Relaxed structures: NbSe2

In a sheet of NbSe2, every Se atom was replaced by S or Te. Each began in the structure of NbSe2, and the atoms and the in-plane lattice relaxed within its symmetry.

A sheet of NbSe2, relaxed in PBEsol (VASP):
3
Lattice="3.4213 0 0 -1.7107 2.963 0 0 0 16.3553" pbc="T T F"
Se 0 1.975 6.506
Nb 0 0 8.178
Se 0 1.975 9.849

A sheet of NbSe2, relaxed in AM05 (SIESTA):
3
Lattice="3.448 0 0 -1.724 2.9861 0 0 0 16.3553" pbc="T T F"
Se 0 1.991 6.492
Nb 0 0 8.178
Se 0 1.991 9.863

A sheet of NbS2, relaxed in AM05 (SIESTA):
3
Lattice="3.3096 0 0 -1.6548 2.8662 0 0 0 16.1844" pbc="T T F"
S 0 1.911 6.529
Nb 0 0 8.092
S 0 1.911 9.655

A sheet of NbTe2, relaxed in r2SCAN (GPAW):
3
Lattice="3.7048 0 0 -1.8524 3.2085 0 0 0 16.6636" pbc="T T F"
Te 0 2.139 6.516
Nb 0 0 8.332
Te 0 2.139 10.148

A sheet of NbTe2, relaxed in AM05 (SIESTA):
3
Lattice="3.6566 0 0 -1.8283 3.1667 0 0 0 16.6636" pbc="T T F"
Te 0 2.111 6.482
Nb 0 0 8.332
Te 0 2.111 10.182

A sheet of NbS2, held on the lattice of NbSe2, relaxed in PBEsol (VASP):
3
Lattice="3.4213 0 0 -1.7107 2.963 0 0 0 16.3553" pbc="T T F"
S 0 1.975 6.658
Nb 0 0 8.178
S 0 1.975 9.697

A sheet of NbS2, held on the lattice of NbSe2, relaxed in AM05 (SIESTA):
3
Lattice="3.4479 0 0 -1.724 2.986 0 0 0 16.3553" pbc="T T F"
S 0 1.991 6.657
Nb 0 0 8.178
S 0 1.991 9.698
